Relaxed structures: Pb3ZrTi2O9

Biaxial strain was applied to Pb3ZrTi2O9 in the (001) plane. Positive strain is tensile. Indices refer to the conventional cell of the ordered crystal (Cm). On the tetragonal axes of the simpler crystal in which Ti and Zr aren't told apart, (001) is of the type {111}. The atoms and the rest of the lattice relaxed, so that the only stress is the imposed one.

Pb3ZrTi2O9 (Cm), -0.5% biaxial strain in the (001) plane, relaxed in PBEsol (VASP):
{"group": "Cm", "cell": {"a": 10.02, "b": 5.584, "c": 6.989, "beta": 92.05}, "sites": [["O", "2a", 0.0057, 0.5, 0.9722], ["O", "2a", 0.1707, 0, 0.3287], ["O", "2a", 0.33, 0.5, 0.6621], ["O", "4b", 0.0814, 0.2491, 0.6599], ["O", "4b", 0.2433, 0.2536, 0.991], ["O", "4b", 0.4174, 0.2617, 0.3389], ["Pb", "2a", 0.0373, 0, 0.9519], ["Pb", "2a", 0.2119, 0.5, 0.3282], ["Pb", "2a", 0.3778, 0, 0.6448], ["Ti", "2a", 0.0289, 0, 0.4783], ["Ti", "2a", 0.1878, 0.5, 0.8174], ["Zr", "2a", 0.3558, 0, 0.1468]]}

Pb3ZrTi2O9 (Cm), +0.5% biaxial strain in the (001) plane, relaxed in PBEsol (VASP):
{"group": "Cm", "cell": {"a": 10.12, "b": 5.64, "c": 6.95, "beta": 92.27}, "sites": [["O", "2a", 0.0048, 0.5, 0.9728], ["O", "2a", 0.1706, 0, 0.3286], ["O", "2a", 0.3267, 0.5, 0.6622], ["O", "4b", 0.0797, 0.2488, 0.6593], ["O", "4b", 0.2425, 0.2527, 0.9906], ["O", "4b", 0.4172, 0.263, 0.3373], ["Pb", "2a", 0.0396, 0, 0.9525], ["Pb", "2a", 0.2149, 0.5, 0.3302], ["Pb", "2a", 0.3808, 0, 0.6453], ["Ti", "2a", 0.0301, 0, 0.4771], ["Ti", "2a", 0.1877, 0.5, 0.8194], ["Zr", "2a", 0.3561, 0, 0.1471]]}

Pb3ZrTi2O9 (Cm), +1% biaxial strain in the (001) plane, relaxed in PBEsol (VASP):
{"group": "Cm", "cell": {"a": 10.171, "b": 5.668, "c": 6.932, "beta": 92.39}, "sites": [["O", "2a", 0.0044, 0.5, 0.9731], ["O", "2a", 0.1706, 0, 0.3285], ["O", "2a", 0.3252, 0.5, 0.6626], ["O", "4b", 0.0789, 0.2485, 0.6591], ["O", "4b", 0.2422, 0.2523, 0.9906], ["O", "4b", 0.417, 0.2636, 0.3366], ["Pb", "2a", 0.0407, 0, 0.9527], ["Pb", "2a", 0.2163, 0.5, 0.3308], ["Pb", "2a", 0.3823, 0, 0.6454], ["Ti", "2a", 0.0307, 0, 0.4765], ["Ti", "2a", 0.1876, 0.5, 0.8203], ["Zr", "2a", 0.3562, 0, 0.1472]]}

Pb3ZrTi2O9 (Cm), +1% biaxial strain in the (001) plane, other dimensions held, relaxed in PBEsol (VASP):
{"group": "Cm", "cell": {"a": 10.171, "b": 5.668, "c": 6.969, "beta": 92.17}, "sites": [["O", "2a", 0.004, 0.5, 0.9722], ["O", "2a", 0.1708, 0, 0.3285], ["O", "2a", 0.3239, 0.5, 0.6617], ["O", "4b", 0.0785, 0.2479, 0.6586], ["O", "4b", 0.2424, 0.2517, 0.9897], ["O", "4b", 0.4172, 0.2633, 0.3363], ["Pb", "2a", 0.041, 0, 0.9509], ["Pb", "2a", 0.217, 0.5, 0.3356], ["Pb", "2a", 0.3828, 0, 0.6458], ["Ti", "2a", 0.0309, 0, 0.476], ["Ti", "2a", 0.1875, 0.5, 0.8225], ["Zr", "2a", 0.3563, 0, 0.1475]]}
